Hexagonal NaZnSb from first principles

NaZnSb was derived from KZnSb (P63/mmc) by replacing K by Na.

Method
Our DFT code relaxed the cell in r2SCAN, with our DFT code's soft PAW datasets, plane waves to 500 eV, Gaussian smearing of 0.02 eV. That geometry also served for the hybrid HSE06 (our DFT code).

Computing times, on virtual CPUs of a shared AMD EPYC server
Method | k-points | One run
r2SCAN (our DFT code) | 7×7×3 | 15 s on 1 CPU
TASK (VASP) | 7×7×3 | not given
RS-DDH+SOC (our DFT code) | 4×4×2 | 1.7 min on 2 CPUs
HSE06 (our DFT code) | 4×4×2 | 39 s on 1 CPU
One run is the wall time to compute the 6-atom cell from scratch, at fixed geometry with those k-points, plus any analysis of its bands, orbitals and charges, which differs between methods. One run of RS-DDH+SOC (our DFT code) leaves out the run for its permittivity. Semilocal runs correct the energies, forces and stresses of HSE06 (our DFT code) for a coarse k-mesh, and a single run's time leaves them out.

Spin-orbit coupling is left out of the properties listed below, though the crystal holds Sb. For the thermal conductivity, force constants were fitted to randomly displaced supercells, with k-meshes of their own, for the phonons' Boltzmann equation with three-phonon, four-phonon and isotope scattering. The crystal is perfect, ordered and at its 0 K volume, and conduction and scattering by electrons are left out. With r2SCAN or PBEsol, half of about 90 measured crystals came within a fifth and nine in ten within a factor of 2, not counting the softest and most anharmonic, for which no value is given. Heat that tunnels between modes is added, by Wigner's formula. Where vibrations are sensitive to thermal motion, as here, PBEsol has typically come out a sixth too low. The HSE06 k-mesh is coarse, which can put its gap about 0.05 eV off.

Structure
data_NaZnSb
_symmetry_space_group_name_H-M 'P63/mmc'
_symmetry_Int_Tables_number 194
_cell_length_a 4.469
_cell_length_b 4.469
_cell_length_c 9.043
_cell_angle_alpha 90
_cell_angle_beta 90
_cell_angle_gamma 120
loop_
_atom_site_label
_atom_site_fract_x
_atom_site_fract_y
_atom_site_fract_z
Na1 0 0 0
Zn1 0.3333 0.6667 0.25
Sb1 0.6667 0.3333 0.25

Stability
At 0 K, r2SCAN finds no imaginary vibration at the zone centre, though PBEsol in our DFT code finds a vibration that is very soft or unstable.

Properties
Property | Method and value
Band gap (eV) | r2SCAN gives 1.11, HSE06 gives 1.55
Formation energy (eV/atom) | r2SCAN gives −0.410
Volume per atom (Å³) | r2SCAN gives 26.07
Mean lattice thermal conductivity at 300 K (W/(m K)) | r2SCAN gives 1.52

In r2SCAN the gap is direct; the valence edge is mainly Sb p; the conduction edge is mainly Zn s and Sb s. rVV10 in the program VASP disagrees on the band gap, giving 0.55 eV. PBEsol in our DFT code disagrees on the formation energy, giving −0.269 eV/atom.

Experiment
A sample of this composition has been made, with a cell that fits P4/nmm (Gvozdetskyi et al., 2018).